Relaxed structures: BaSbO3

A uniaxial stress strained BaSbO3 along [001]. Positive strain is tensile. Indices refer to the conventional cell of the ordered crystal (C2/m). The atoms and the rest of the lattice relaxed, so that the only stress is the imposed one.

BaSbO3 (C2/m), +0.75% uniaxial strain along [001], relaxed in HSE06 (VASP):
{"group": "C2/m", "cell": {"a": 10.371, "b": 5.963, "c": 6.046, "beta": 125.59}, "sites": [["Ba", "4i", 0.2492, 0, 0.7487], ["O", "4i", 0.2361, 0.5, 0.7756], ["O", "8j", 0.0202, 0.2626, 0.2859], ["Sb", "2a", 0, 0, 0], ["Sb", "2d", 0, 0.5, 0.5]]}

BaSbO3 (C2/m), +0.75% uniaxial strain along [001], relaxed in PBEsol (VASP):
{"group": "C2/m", "cell": {"a": 10.343, "b": 5.942, "c": 6.046, "beta": 125.62}, "sites": [["Ba", "4i", 0.2492, 0, 0.7479], ["O", "4i", 0.2377, 0.5, 0.7868], ["O", "8j", 0.0254, 0.2603, 0.2897], ["Sb", "2a", 0, 0, 0], ["Sb", "2d", 0, 0.5, 0.5]]}

BaSbO3 (C2/m), +0.75% uniaxial strain along [001], relaxed in r2SCAN (VASP):
{"group": "C2/m", "cell": {"a": 10.386, "b": 5.97, "c": 6.05, "beta": 125.59}, "sites": [["Ba", "4i", 0.2494, 0, 0.7494], ["O", "4i", 0.2368, 0.5, 0.7706], ["O", "8j", 0.0171, 0.2621, 0.2819], ["Sb", "2a", 0, 0, 0], ["Sb", "2d", 0, 0.5, 0.5]]}

BaSbO3 (C2/m), +1.5% uniaxial strain along [001], relaxed in HSE06 (VASP):
{"group": "C2/m", "cell": {"a": 10.383, "b": 5.946, "c": 6.091, "beta": 125.85}, "sites": [["Ba", "4i", 0.2488, 0, 0.7489], ["O", "4i", 0.2363, 0.5, 0.7772], ["O", "8j", 0.0207, 0.2621, 0.2874], ["Sb", "2a", 0, 0, 0], ["Sb", "2d", 0, 0.5, 0.5]]}

BaSbO3 (C2/m), +1.5% uniaxial strain along [001], relaxed in PBEsol (VASP):
{"group": "C2/m", "cell": {"a": 10.357, "b": 5.926, "c": 6.091, "beta": 125.88}, "sites": [["Ba", "4i", 0.2489, 0, 0.7483], ["O", "4i", 0.2379, 0.5, 0.7884], ["O", "8j", 0.0259, 0.2598, 0.2911], ["Sb", "2a", 0, 0, 0], ["Sb", "2d", 0, 0.5, 0.5]]}

BaSbO3 (C2/m), +1.5% uniaxial strain along [001], relaxed in r2SCAN (VASP):
{"group": "C2/m", "cell": {"a": 10.399, "b": 5.954, "c": 6.095, "beta": 125.84}, "sites": [["Ba", "4i", 0.2491, 0, 0.7496], ["O", "4i", 0.2369, 0.5, 0.773], ["O", "8j", 0.018, 0.2616, 0.2839], ["Sb", "2a", 0, 0, 0], ["Sb", "2d", 0, 0.5, 0.5]]}

BaSbO3 (C2/m), +2.25% uniaxial strain along [001], relaxed in HSE06 (VASP):
{"group": "C2/m", "cell": {"a": 10.398, "b": 5.931, "c": 6.136, "beta": 126.1}, "sites": [["Ba", "4i", 0.2483, 0, 0.749], ["O", "4i", 0.2365, 0.5, 0.7782], ["O", "8j", 0.0209, 0.2616, 0.2886], ["Sb", "2a", 0, 0, 0], ["Sb", "2d", 0, 0.5, 0.5]]}

BaSbO3 (C2/m), +2.25% uniaxial strain along [001], relaxed in PBEsol (VASP):
{"group": "C2/m", "cell": {"a": 10.37, "b": 5.91, "c": 6.136, "beta": 126.13}, "sites": [["Ba", "4i", 0.2486, 0, 0.7486], ["O", "4i", 0.238, 0.5, 0.7899], ["O", "8j", 0.0264, 0.2593, 0.2926], ["Sb", "2a", 0, 0, 0], ["Sb", "2d", 0, 0.5, 0.5]]}

BaSbO3 (C2/m), +2.25% uniaxial strain along [001], relaxed in r2SCAN (VASP):
{"group": "C2/m", "cell": {"a": 10.411, "b": 5.94, "c": 6.14, "beta": 126.09}, "sites": [["Ba", "4i", 0.2488, 0, 0.7498], ["O", "4i", 0.2371, 0.5, 0.7753], ["O", "8j", 0.0189, 0.2611, 0.2858], ["Sb", "2a", 0, 0, 0], ["Sb", "2d", 0, 0.5, 0.5]]}

BaSbO3 (C2/m), +2.25% uniaxial strain along [001], other dimensions held, relaxed in HSE06 (VASP):
{"group": "C2/m", "cell": {"a": 10.435, "b": 5.978, "c": 6.136, "beta": 125.94}, "sites": [["Ba", "4i", 0.2484, 0, 0.7487], ["O", "4i", 0.2362, 0.5, 0.776], ["O", "8j", 0.0201, 0.2623, 0.2874], ["Sb", "2a", 0, 0, 0], ["Sb", "2d", 0, 0.5, 0.5]]}

BaSbO3 (C2/m), +2.25% uniaxial strain along [001], other dimensions held, relaxed in PBEsol (VASP):
{"group": "C2/m", "cell": {"a": 10.409, "b": 5.959, "c": 6.136, "beta": 125.97}, "sites": [["Ba", "4i", 0.2486, 0, 0.7481], ["O", "4i", 0.2377, 0.5, 0.7878], ["O", "8j", 0.0256, 0.26, 0.2915], ["Sb", "2a", 0, 0, 0], ["Sb", "2d", 0, 0.5, 0.5]]}

BaSbO3 (C2/m), +2.25% uniaxial strain along [001], other dimensions held, relaxed in r2SCAN (VASP):
{"group": "C2/m", "cell": {"a": 10.453, "b": 5.987, "c": 6.14, "beta": 125.93}, "sites": [["Ba", "4i", 0.2488, 0, 0.7495], ["O", "4i", 0.2369, 0.5, 0.7712], ["O", "8j", 0.0171, 0.2618, 0.2836], ["Sb", "2a", 0, 0, 0], ["Sb", "2d", 0, 0.5, 0.5]]}
